Ba3TaHf2O9 (P4/mmm)

Ba3TaHf2O9 was built from Ba3TaTi2O9 (P4/mmm; itself made from BaTiO3 by substitution) by replacing Ti by Hf.

Method
We optimised the atoms and lattice with plane-wave PBE, keeping the symmetry. For comparison we relaxed it with the machine-learned potential SevenNet-l3i5 and r2SCAN.

Computing times, on virtual CPUs of a shared Intel Xeon (Granite Rapids) server
Method | k-points | One run
PBE | 8×8×3 | 50 s on 1 CPU
r2SCAN | 8×8×3 | 80 s on 1 CPU
SevenNet-l3i5 | n/a | 1.2 s on 1 CPU
One run is the wall time to compute the 15-atom cell from scratch, at fixed geometry with those k-points, plus any analysis of its bands, orbitals and charges, which differs between methods.

The density of states is a broadened average over interpolated bands, and can be 20% or more from the value at the Fermi level itself.

Properties
Formation energy (eV/atom): PBE gives −3.159, SevenNet-l3i5 gives −3.209, r2SCAN gives −3.470
Volume per atom (Å³): PBE gives 14.57, SevenNet-l3i5 gives 14.60, r2SCAN gives 14.28
Bulk modulus (GPa): SevenNet-l3i5 gives 162
Density of states within 0.4 eV of E_F (states/eV per atom): PBE gives 0.15, r2SCAN gives 0.15

It has no band gap in PBE, and the states at the Fermi level are mainly Ta d.

Stability
At 0 K, SevenNet-l3i5 finds no imaginary vibration in a supercell of 60 atoms.

Structure
The crystal is tetragonal (P4/mmm). Its primitive cell in extended XYZ format, in Å:
15
Lattice="4.1726 0 0 0 4.1726 0 0 0 12.5555" pbc="T T T"
O 2.086 0 8.398
O 0 2.086 8.398
O 0 0 10.515
O 2.086 0 0
O 0 2.086 0
O 0 0 2.04
O 2.086 0 4.157
O 0 2.086 4.157
O 0 0 6.278
Hf 0 0 8.385
Hf 0 0 4.171
Ba 2.086 2.086 10.477
Ba 2.086 2.086 2.078
Ba 2.086 2.086 6.278
Ta 0 0 0